Relaxed structures: BiNbO4

In BiNbO4, a fraction x of the Bi atoms was replaced by Sb. Every composition used one cell of 12 atoms with 2 of these sites, and the atoms and the lattice relaxed.

BiNbO4 (I41/a), relaxed in r2SCAN+D3(BJ)-ATM (our DFT code):
{"group": "I4_1/a", "origin": 2, "cell": {"a": 5.311, "c": 11.295}, "sites": [["Bi", "4b", 0, 0.25, 0.625], ["Nb", "4a", 0, 0.25, 0.125], ["O", "16f", 0.1716, 0.0063, 0.2133]]}

BiNbO4 (I41/a), relaxed in MS-B86bl (VASP):
{"group": "I4_1/a", "origin": 2, "cell": {"a": 5.351, "c": 11.496}, "sites": [["Bi", "4b", 0, 0.25, 0.625], ["Nb", "4a", 0, 0.25, 0.125], ["O", "16f", 0.1659, 0.0042, 0.2114]]}

BiSbNb2O8 (I-4), unstable to distortion according to a learned potential, relaxed in PBEsol (our DFT code):
{"group": "I-4", "cell": {"a": 5.267, "c": 11.128}, "sites": [["Bi", "2d", 0, 0.5, 0.75], ["Nb", "2b", 0, 0, 0.5], ["Nb", "2c", 0, 0.5, 0.25], ["O", "8g", 0.1729, 0.255, 0.159], ["O", "8g", 0.18, 0.7565, 0.5886], ["Sb", "2a", 0, 0, 0]]}

BiSbNb2O8 (I-4), unstable to distortion according to a learned potential, relaxed in r2SCAN+D3(BJ)-ATM (our DFT code):
{"group": "I-4", "cell": {"a": 5.271, "c": 11.166}, "sites": [["Bi", "2d", 0, 0.5, 0.75], ["Nb", "2b", 0, 0, 0.5], ["Nb", "2c", 0, 0.5, 0.25], ["O", "8g", 0.1721, 0.2545, 0.1596], ["O", "8g", 0.1791, 0.7559, 0.588], ["Sb", "2a", 0, 0, 0]]}

BiSbNb2O8 (I-4), unstable to distortion according to a learned potential, relaxed in MS-B86bl (VASP):
{"group": "I-4", "cell": {"a": 5.308, "c": 11.355}, "sites": [["Bi", "2d", 0, 0.5, 0.75], ["Nb", "2b", 0, 0, 0.5], ["Nb", "2c", 0, 0.5, 0.25], ["O", "8g", 0.1662, 0.2522, 0.1615], ["O", "8g", 0.1736, 0.7536, 0.5861], ["Sb", "2a", 0, 0, 0]]}

SbNbO4 (I41/a), unstable to distortion according to a learned potential, relaxed in r2SCAN+D3(BJ)-ATM (our DFT code):
{"group": "I4_1/a", "origin": 2, "cell": {"a": 5.229, "c": 11.032}, "sites": [["Nb", "4a", 0, 0.25, 0.125], ["O", "16f", 0.1804, 0.0041, 0.2152], ["Sb", "4b", 0, 0.25, 0.625]]}

SbNbO4 (I41/a), unstable to distortion according to a learned potential, relaxed in MS-B86bl (VASP):
{"group": "I4_1/a", "origin": 2, "cell": {"a": 5.262, "c": 11.21}, "sites": [["Nb", "4a", 0, 0.25, 0.125], ["O", "16f", 0.1745, 0.0016, 0.2132], ["Sb", "4b", 0, 0.25, 0.625]]}
